Relaxed structures: Zr2BiSb

A uniaxial stress strained Zr2BiSb along [0001]. Positive strain is tensile. Indices refer to the conventional cell of the ordered crystal (R3m). The atoms and the rest of the lattice relaxed, so that the only stress is the imposed one.

Zr2BiSb (R3m), relaxed in r2SCAN:
{"group": "R3m", "cell": {"a": 4.087, "c": 21.402}, "sites": [["Bi", "3a", 0, 0, 0.5701], ["Sb", "3a", 0, 0, 0.4014], ["Zr", "3a", 0, 0, 0.812], ["Zr", "3a", 0, 0, 0.9924]]}

Zr2BiSb (R3m), relaxed in PBEsol:
{"group": "R3m", "cell": {"a": 4.033, "c": 21.261}, "sites": [["Bi", "3a", 0, 0, 0.4301], ["Sb", "3a", 0, 0, 0.5985], ["Zr", "3a", 0, 0, 0.0074], ["Zr", "3a", 0, 0, 0.1881]]}

Zr2BiSb (R3m), relaxed in HISS:
{"group": "R3m", "cell": {"a": 4.049, "c": 21.311}, "sites": [["Bi", "3a", 0, 0, 0.5701], ["Sb", "3a", 0, 0, 0.4014], ["Zr", "3a", 0, 0, 0.812], ["Zr", "3a", 0, 0, 0.9924]]}

Zr2BiSb (R3m), relaxed in HSE06:
{"group": "R3m", "cell": {"a": 4.057, "c": 21.331}, "sites": [["Bi", "3a", 0, 0, 0.43], ["Sb", "3a", 0, 0, 0.5985], ["Zr", "3a", 0, 0, 0.0075], ["Zr", "3a", 0, 0, 0.1881]]}

Zr2BiSb (R3m), -0.75% uniaxial strain along [0001], relaxed in r2SCAN:
{"group": "R3m", "cell": {"a": 4.101, "c": 21.237}, "sites": [["Bi", "3a", 0, 0, 0.4299], ["Sb", "3a", 0, 0, 0.5987], ["Zr", "3a", 0, 0, 0.0074], ["Zr", "3a", 0, 0, 0.188]]}

Zr2BiSb (R3m), -0.75% uniaxial strain along [0001], relaxed in PBEsol:
{"group": "R3m", "cell": {"a": 4.046, "c": 21.103}, "sites": [["Bi", "3a", 0, 0, 0.4301], ["Sb", "3a", 0, 0, 0.5986], ["Zr", "3a", 0, 0, 0.0073], ["Zr", "3a", 0, 0, 0.1882]]}

Zr2BiSb (R3m), -0.75% uniaxial strain along [0001], relaxed in HISS:
{"group": "R3m", "cell": {"a": 4.062, "c": 21.157}, "sites": [["Bi", "3a", 0, 0, 0.4299], ["Sb", "3a", 0, 0, 0.5987], ["Zr", "3a", 0, 0, 0.0075], ["Zr", "3a", 0, 0, 0.1881]]}

Zr2BiSb (R3m), -0.75% uniaxial strain along [0001], relaxed in HSE06:
{"group": "R3m", "cell": {"a": 4.07, "c": 21.17}, "sites": [["Bi", "3a", 0, 0, 0.57], ["Sb", "3a", 0, 0, 0.4014], ["Zr", "3a", 0, 0, 0.8118], ["Zr", "3a", 0, 0, 0.9927]]}

Zr2BiSb (R3m), -1.5% uniaxial strain along [0001], relaxed in r2SCAN:
{"group": "R3m", "cell": {"a": 4.114, "c": 21.076}, "sites": [["Bi", "3a", 0, 0, 0.4299], ["Sb", "3a", 0, 0, 0.5989], ["Zr", "3a", 0, 0, 0.0073], ["Zr", "3a", 0, 0, 0.1881]]}

Zr2BiSb (R3m), -1.5% uniaxial strain along [0001], relaxed in PBEsol:
{"group": "R3m", "cell": {"a": 4.06, "c": 20.944}, "sites": [["Bi", "3a", 0, 0, 0.5699], ["Sb", "3a", 0, 0, 0.4013], ["Zr", "3a", 0, 0, 0.8118], ["Zr", "3a", 0, 0, 0.9929]]}

Zr2BiSb (R3m), -1.5% uniaxial strain along [0001], relaxed in HISS:
{"group": "R3m", "cell": {"a": 4.075, "c": 20.997}, "sites": [["Bi", "3a", 0, 0, 0.5702], ["Sb", "3a", 0, 0, 0.4012], ["Zr", "3a", 0, 0, 0.8119], ["Zr", "3a", 0, 0, 0.9927]]}

Zr2BiSb (R3m), -1.5% uniaxial strain along [0001], relaxed in HSE06:
{"group": "R3m", "cell": {"a": 4.084, "c": 21.01}, "sites": [["Bi", "3a", 0, 0, 0.4299], ["Sb", "3a", 0, 0, 0.5988], ["Zr", "3a", 0, 0, 0.0072], ["Zr", "3a", 0, 0, 0.1882]]}

Zr2BiSb (R3m), -2.25% uniaxial strain along [0001], relaxed in r2SCAN:
{"group": "R3m", "cell": {"a": 4.127, "c": 20.916}, "sites": [["Bi", "3a", 0, 0, 0.5702], ["Sb", "3a", 0, 0, 0.401], ["Zr", "3a", 0, 0, 0.8119], ["Zr", "3a", 0, 0, 0.9929]]}

Zr2BiSb (R3m), -2.25% uniaxial strain along [0001], relaxed in PBEsol:
{"group": "R3m", "cell": {"a": 4.074, "c": 20.784}, "sites": [["Bi", "3a", 0, 0, 0.43], ["Sb", "3a", 0, 0, 0.5988], ["Zr", "3a", 0, 0, 0.007], ["Zr", "3a", 0, 0, 0.1883]]}

Zr2BiSb (R3m), -2.25% uniaxial strain along [0001], relaxed in HISS:
{"group": "R3m", "cell": {"a": 4.088, "c": 20.837}, "sites": [["Bi", "3a", 0, 0, 0.4298], ["Sb", "3a", 0, 0, 0.5989], ["Zr", "3a", 0, 0, 0.0072], ["Zr", "3a", 0, 0, 0.1882]]}

Zr2BiSb (R3m), -2.25% uniaxial strain along [0001], relaxed in HSE06:
{"group": "R3m", "cell": {"a": 4.097, "c": 20.85}, "sites": [["Bi", "3a", 0, 0, 0.5701], ["Sb", "3a", 0, 0, 0.4011], ["Zr", "3a", 0, 0, 0.8117], ["Zr", "3a", 0, 0, 0.993]]}

Zr2BiSb (R3m), -2.25% uniaxial strain along [0001], other dimensions held, relaxed in r2SCAN:
{"group": "R3m", "cell": {"a": 4.088, "c": 20.916}, "sites": [["Bi", "3a", 0, 0, 0.4299], ["Sb", "3a", 0, 0, 0.5989], ["Zr", "3a", 0, 0, 0.0073], ["Zr", "3a", 0, 0, 0.188]]}

Zr2BiSb (R3m), -2.25% uniaxial strain along [0001], other dimensions held, relaxed in PBEsol:
{"group": "R3m", "cell": {"a": 4.033, "c": 20.784}, "sites": [["Bi", "3a", 0, 0, 0.5699], ["Sb", "3a", 0, 0, 0.4013], ["Zr", "3a", 0, 0, 0.8119], ["Zr", "3a", 0, 0, 0.9928]]}

Zr2BiSb (R3m), -2.25% uniaxial strain along [0001], other dimensions held, relaxed in HISS:
{"group": "R3m", "cell": {"a": 4.049, "c": 20.837}, "sites": [["Bi", "3a", 0, 0, 0.5701], ["Sb", "3a", 0, 0, 0.4012], ["Zr", "3a", 0, 0, 0.8119], ["Zr", "3a", 0, 0, 0.9926]]}

Zr2BiSb (R3m), -2.25% uniaxial strain along [0001], other dimensions held, relaxed in HSE06:
{"group": "R3m", "cell": {"a": 4.057, "c": 20.85}, "sites": [["Bi", "3a", 0, 0, 0.57], ["Sb", "3a", 0, 0, 0.4012], ["Zr", "3a", 0, 0, 0.8118], ["Zr", "3a", 0, 0, 0.9928]]}
